Relaxed structures: Mg4PdAg2Sn

One point defect at a time was put into Mg4PdAg2Sn: Mg vacancy (14-fold site); Sn-on-Mg antisite (14-fold site); Ag vacancy. The perfect cell has 32 atoms. Its lattice was held, and the atoms relaxed.

Mg4PdAg2Sn (R-3m), relaxed in r2SCAN:
{"group": "R-3m", "cell": {"a": 4.687, "c": 23.516}, "sites": [["Ag", "6c", 0, 0, 0.2531], ["Mg", "6c", 0, 0, 0.1156], ["Mg", "6c", 0, 0, 0.3694], ["Pd", "3a", 0, 0, 0], ["Sn", "3b", 0, 0, 0.5]]}

Mg4PdAg2Sn (R-3m), relaxed in PBEsol:
{"group": "R-3m", "cell": {"a": 4.669, "c": 23.31}, "sites": [["Ag", "6c", 0, 0, 0.2519], ["Mg", "6c", 0, 0, 0.1156], ["Mg", "6c", 0, 0, 0.369], ["Pd", "3a", 0, 0, 0], ["Sn", "3b", 0, 0, 0.5]]}

Mg4PdAg2Sn (R-3m), relaxed in r2SCAN+rVV10:
{"group": "R-3m", "cell": {"a": 4.668, "c": 23.396}, "sites": [["Ag", "6c", 0, 0, 0.2529], ["Mg", "6c", 0, 0, 0.1157], ["Mg", "6c", 0, 0, 0.3694], ["Pd", "3a", 0, 0, 0], ["Sn", "3b", 0, 0, 0.5]]}

A neutral Mg vacancy (14-fold site) in Mg4PdAg2Sn (R-3m), 32-atom cell, relaxed in r2SCAN:
{"group": "R3m", "cell": {"a": 9.373, "c": 23.516}, "sites": [["Ag", "3a", 0, 0, 0.2393], ["Ag", "3a", 0, 0, 0.8608], ["Ag", "9b", 0.168, 0.3361, 0.0839], ["Ag", "9b", 0.1683, 0.3366, 0.578], ["Mg", "3a", 0, 0, 0.1238], ["Mg", "3a", 0, 0, 0.3808], ["Mg", "3a", 0, 0, 0.6116], ["Mg", "9b", 0.0059, 0.503, 0.3809], ["Mg", "9b", 0.1676, 0.3352, 0.9449], ["Mg", "9b", 0.1687, 0.3375, 0.1996], ["Mg", "9b", 0.1761, 0.3523, 0.4615], ["Pd", "3a", 0, 0, 0.4958], ["Pd", "9b", 0.1743, 0.3485, 0.8293], ["Sn", "3a", 0, 0, 0.9931], ["Sn", "9b", 0.0005, 0.5002, 0.9973]]}

A neutral Mg vacancy (14-fold site) in Mg4PdAg2Sn (R-3m), 32-atom cell, relaxed in r2SCAN+rVV10:
{"group": "R3m", "cell": {"a": 9.336, "c": 23.396}, "sites": [["Ag", "3a", 0, 0, 0.1386], ["Ag", "3a", 0, 0, 0.7599], ["Ag", "9b", 0.0021, 0.501, 0.2498], ["Ag", "9b", 0.0027, 0.5014, 0.7554], ["Mg", "3a", 0, 0, 0.3881], ["Mg", "3a", 0, 0, 0.6193], ["Mg", "3a", 0, 0, 0.8758], ["Mg", "9b", 0.001, 0.5005, 0.3883], ["Mg", "9b", 0.004, 0.502, 0.1339], ["Mg", "9b", 0.0188, 0.5094, 0.872], ["Mg", "9b", 0.17, 0.34, 0.9526], ["Pd", "3a", 0, 0, 0.5042], ["Pd", "9b", 0.0144, 0.5072, 0.504], ["Sn", "3a", 0, 0, 0.0064], ["Sn", "9b", 0.167, 0.3341, 0.3362]]}

A neutral Sn-on-Mg antisite (14-fold site) in Mg4PdAg2Sn (R-3m), 32-atom cell, relaxed in r2SCAN:
{"group": "R3m", "cell": {"a": 9.373, "c": 23.516}, "sites": [["Ag", "3a", 0, 0, 0.2481], ["Ag", "3a", 0, 0, 0.7408], ["Ag", "9b", 0.0016, 0.5008, 0.2469], ["Ag", "9b", 0.1667, 0.3333, 0.0876], ["Mg", "3a", 0, 0, 0.1327], ["Mg", "3a", 0, 0, 0.3841], ["Mg", "3a", 0, 0, 0.6138], ["Mg", "9b", 0.0005, 0.5003, 0.8703], ["Mg", "9b", 0.001, 0.5005, 0.6174], ["Mg", "9b", 0.0033, 0.5016, 0.1297], ["Mg", "9b", 0.1688, 0.3377, 0.7185], ["Pd", "3a", 0, 0, 0.4996], ["Pd", "9b", 0.0006, 0.5003, 0.5015], ["Sn", "3a", 0, 0, 0.0027], ["Sn", "3a", 0, 0, 0.8618], ["Sn", "9b", 0.1671, 0.3341, 0.3337]]}

A neutral Sn-on-Mg antisite (14-fold site) in Mg4PdAg2Sn (R-3m), 32-atom cell, relaxed in PBEsol:
{"group": "R3m", "cell": {"a": 9.337, "c": 23.31}, "sites": [["Ag", "3a", 0, 0, 0.2507], ["Ag", "3a", 0, 0, 0.758], ["Ag", "9b", 0.1668, 0.3335, 0.0805], ["Ag", "9b", 0.1675, 0.3349, 0.5851], ["Mg", "3a", 0, 0, 0.1163], ["Mg", "3a", 0, 0, 0.3672], ["Mg", "3a", 0, 0, 0.8857], ["Mg", "9b", 0.0035, 0.5017, 0.1153], ["Mg", "9b", 0.1669, 0.3337, 0.9636], ["Mg", "9b", 0.167, 0.3341, 0.2159], ["Mg", "9b", 0.1684, 0.3369, 0.7034], ["Pd", "3a", 0, 0, 0.0004], ["Pd", "9b", 0.1671, 0.3343, 0.3321], ["Sn", "3a", 0, 0, 0.4975], ["Sn", "3a", 0, 0, 0.6369], ["Sn", "9b", 0.0008, 0.5004, 0.4999]]}

A neutral Sn-on-Mg antisite (14-fold site) in Mg4PdAg2Sn (R-3m), 32-atom cell, relaxed in r2SCAN+rVV10:
{"group": "R3m", "cell": {"a": 9.336, "c": 23.396}, "sites": [["Ag", "3a", 0, 0, 0.2584], ["Ag", "3a", 0, 0, 0.7516], ["Ag", "9b", 0.1668, 0.3337, 0.5793], ["Ag", "9b", 0.1676, 0.3351, 0.0862], ["Mg", "3a", 0, 0, 0.3858], ["Mg", "3a", 0, 0, 0.616], ["Mg", "3a", 0, 0, 0.8672], ["Mg", "9b", 0.0039, 0.5019, 0.6153], ["Mg", "9b", 0.1669, 0.3338, 0.4631], ["Mg", "9b", 0.1672, 0.3345, 0.7159], ["Mg", "9b", 0.1683, 0.3367, 0.2037], ["Pd", "3a", 0, 0, 0.5002], ["Pd", "9b", 0.1671, 0.3342, 0.832], ["Sn", "3a", 0, 0, 0.1374], ["Sn", "3a", 0, 0, 0.9972], ["Sn", "9b", 0.0006, 0.5003, 0.9998]]}

A neutral Ag vacancy in Mg4PdAg2Sn (R-3m), 32-atom cell, relaxed in r2SCAN:
{"group": "R3m", "cell": {"a": 9.373, "c": 23.516}, "sites": [["Ag", "3a", 0, 0, 0.2467], ["Ag", "9b", 0.0031, 0.5015, 0.7526], ["Ag", "9b", 0.1689, 0.3379, 0.5796], ["Mg", "3a", 0, 0, 0.1307], ["Mg", "3a", 0, 0, 0.3835], ["Mg", "3a", 0, 0, 0.6139], ["Mg", "3a", 0, 0, 0.8617], ["Mg", "9b", 0.0001, 0.5001, 0.1301], ["Mg", "9b", 0.0017, 0.5008, 0.6171], ["Mg", "9b", 0.013, 0.5065, 0.3868], ["Mg", "9b", 0.1674, 0.3348, 0.2028], ["Pd", "3a", 0, 0, 0.4988], ["Pd", "9b", 0.1685, 0.337, 0.8351], ["Sn", "3a", 0, 0, 0.0016], ["Sn", "9b", 0.1672, 0.3344, 0.3331]]}

A neutral Ag vacancy in Mg4PdAg2Sn (R-3m), 32-atom cell, relaxed in PBEsol:
{"group": "R3m", "cell": {"a": 9.337, "c": 23.31}, "sites": [["Ag", "3a", 0, 0, 0.7519], ["Ag", "9b", 0.0036, 0.5018, 0.7526], ["Ag", "9b", 0.1686, 0.3372, 0.5821], ["Mg", "3a", 0, 0, 0.1387], ["Mg", "3a", 0, 0, 0.3859], ["Mg", "3a", 0, 0, 0.6161], ["Mg", "3a", 0, 0, 0.8688], ["Mg", "9b", 0.0012, 0.5006, 0.1311], ["Mg", "9b", 0.167, 0.334, 0.203], ["Mg", "9b", 0.168, 0.336, 0.7163], ["Mg", "9b", 0.1741, 0.3483, 0.9465], ["Pd", "3a", 0, 0, 0.501], ["Pd", "9b", 0.0041, 0.5021, 0.4981], ["Sn", "3a", 0, 0, 0.998], ["Sn", "9b", 0.1667, 0.3334, 0.334]]}

A neutral Ag vacancy in Mg4PdAg2Sn (R-3m), 32-atom cell, relaxed in r2SCAN+rVV10:
{"group": "R3m", "cell": {"a": 9.336, "c": 23.396}, "sites": [["Ag", "3a", 0, 0, 0.253], ["Ag", "9b", 0.0044, 0.5022, 0.2536], ["Ag", "9b", 0.1683, 0.3366, 0.0809], ["Mg", "3a", 0, 0, 0.1165], ["Mg", "3a", 0, 0, 0.3693], ["Mg", "3a", 0, 0, 0.6384], ["Mg", "3a", 0, 0, 0.8857], ["Mg", "9b", 0.0002, 0.5001, 0.37], ["Mg", "9b", 0.0015, 0.5008, 0.6305], ["Mg", "9b", 0.1676, 0.3352, 0.2161], ["Mg", "9b", 0.1735, 0.3469, 0.4467], ["Pd", "3a", 0, 0, 0.0011], ["Pd", "9b", 0.004, 0.502, 0.9983], ["Sn", "3a", 0, 0, 0.4984], ["Sn", "9b", 0.0007, 0.5004, 0.5003]]}
